Relaxed structures: Al3AsSb2

Hydrostatic pressure was applied to Al3AsSb2. The atoms and the lattice relaxed at each pressure.

Al3AsSb2 (P3m1), relaxed in optB86b-vdW (VASP):
{"group": "P3m1", "cell": {"a": 4.271, "c": 10.468}, "sites": [["Al", "1a", 0, 0, 0.9861], ["Al", "1b", "1/3", "2/3", 0.68], ["Al", "1c", "2/3", "1/3", 0.333], ["As", "1a", 0, 0, 0.7492], ["Sb", "1b", "1/3", "2/3", 0.4241], ["Sb", "1c", "2/3", "1/3", 0.0776]]}

Al3AsSb2 (P3m1), relaxed in HSE06 (VASP):
{"group": "P3m1", "cell": {"a": 4.247, "c": 10.422}, "sites": [["Al", "1a", 0, 0, 0.986], ["Al", "1b", "1/3", "2/3", 0.68], ["Al", "1c", "2/3", "1/3", 0.333], ["As", "1a", 0, 0, 0.7494], ["Sb", "1b", "1/3", "2/3", 0.4241], ["Sb", "1c", "2/3", "1/3", 0.0776]]}

Al3AsSb2 (P3m1), at 0.5 GPa, relaxed in HSE06 (VASP):
{"group": "P3m1", "cell": {"a": 4.235, "c": 10.395}, "sites": [["Al", "1a", 0, 0, 0.9859], ["Al", "1b", "1/3", "2/3", 0.6801], ["Al", "1c", "2/3", "1/3", 0.3329], ["As", "1a", 0, 0, 0.7493], ["Sb", "1b", "1/3", "2/3", 0.4242], ["Sb", "1c", "2/3", "1/3", 0.0776]]}

Al3AsSb2 (P3m1), at 1 GPa, relaxed in HSE06 (VASP):
{"group": "P3m1", "cell": {"a": 4.224, "c": 10.369}, "sites": [["Al", "1a", 0, 0, 0.9859], ["Al", "1b", "1/3", "2/3", 0.6801], ["Al", "1c", "2/3", "1/3", 0.3329], ["As", "1a", 0, 0, 0.7491], ["Sb", "1b", "1/3", "2/3", 0.4243], ["Sb", "1c", "2/3", "1/3", 0.0776]]}

Al3AsSb2 (P3m1), at 2 GPa, relaxed in optB86b-vdW (VASP):
{"group": "P3m1", "cell": {"a": 4.223, "c": 10.358}, "sites": [["Al", "1a", 0, 0, 0.9857], ["Al", "1b", "1/3", "2/3", 0.6804], ["Al", "1c", "2/3", "1/3", 0.3329], ["As", "1a", 0, 0, 0.7486], ["Sb", "1b", "1/3", "2/3", 0.4246], ["Sb", "1c", "2/3", "1/3", 0.0778]]}

Al3AsSb2 (P3m1), at 2 GPa, relaxed in HSE06 (VASP):
{"group": "P3m1", "cell": {"a": 4.203, "c": 10.32}, "sites": [["Al", "1a", 0, 0, 0.9857], ["Al", "1b", "1/3", "2/3", 0.6803], ["Al", "1c", "2/3", "1/3", 0.3329], ["As", "1a", 0, 0, 0.7489], ["Sb", "1b", "1/3", "2/3", 0.4245], ["Sb", "1c", "2/3", "1/3", 0.0777]]}
